TmMn2GeC (Cmcm)

The starting structure is that of ErFe2SiC (Cmcm), with Er replaced by Tm, Fe replaced by Mn, and Si replaced by Ge.

VASP relaxed the atoms and the lattice in PBE, with PBE PAW potentials (C, Mn_pv, Ge_d, Tm_3), a 520 eV cutoff, Gaussian smearing of 0.1 eV and 8×8×4 k-points along the computed cell's own vectors. The spins are collinear and spin–orbit coupling is left out, so no moment has an orbital part. An atom's moment is the part within a sphere round it, so the atoms' moments needn't add up to the cell's. In a test, such moments on V to Ni lay typically 0.2 to 0.4 μB from measured ordered moments. In a test, a search of spin orders like the one below ended with antiparallel spins for three in four known antiferromagnets, and with parallel ones for seven in eight ferromagnets.

Computing times, on virtual CPUs of a shared server
Method | k-points | Work | Runs | Total CPU time
PBE (VASP) | 8×8×4 | 1 cell of 10 atoms, relaxed | 6 | 4 h
A total includes any relaxation, mostly from another method's geometry, and further runs for band edges, spin states, other properties or references, whose cells and meshes can differ.

The 4f electrons of Tm are frozen in the core, as in Tm³⁺, so no computed moment includes theirs. By Hund's rules the free ion has 7 μB, from spin and orbit together, and a crystal's field can lower that. The PBE formation energy is against the pure elements, each relaxed by the same method, and has no fitted corrections. In a test on known compounds, such values lay typically 0.05 eV per atom from measured enthalpies, and over 0.18 in one case of ten. It doesn't show whether the crystal is stable against other compounds.

The crystal is orthorhombic, Cmcm (No. 63), with a = 3.684 Å, b = 10.686 Å, c = 7.116 Å. These and the sites are of the conventional cell, and the computed one has 10 atoms.

Element | Site | Position | Spin moment in PBE, without the 4f electrons of Tm (μB)
C | 4a | 0, 0, 0 | −0.11
Mn | 8f | 0, 0.1649, 0.0607 | 1.53
Ge | 4c | 0, 0.7398, 1/4 | −0.07
Tm | 4c | 0, 0.4608, 1/4 | −0.07

Net spin moment of the 10-atom cell, without the 4f electrons of Tm: PBE gives 5.69 μB
Formation energy: PBE gives −0.407 eV/atom
Volume: PBE gives 14.01 Å³ per atom

In PBE the state given has parallel spins, and no gap or one of under 0.1 eV. Its spins started with sizes of 4 μB on Mn. The crystal was first relaxed from a start with parallel spins, and two other patterns of signs were then tried at that geometry. The first state is the one given. The nearest other had antiparallel spins that cancel, and lay 26 meV per atom of Mn above it. An order that wasn't tried may lie lower. The relaxation kept the symmetry of the atoms and their starting spins. Any distortions of under 0.02 Å were then averaged out.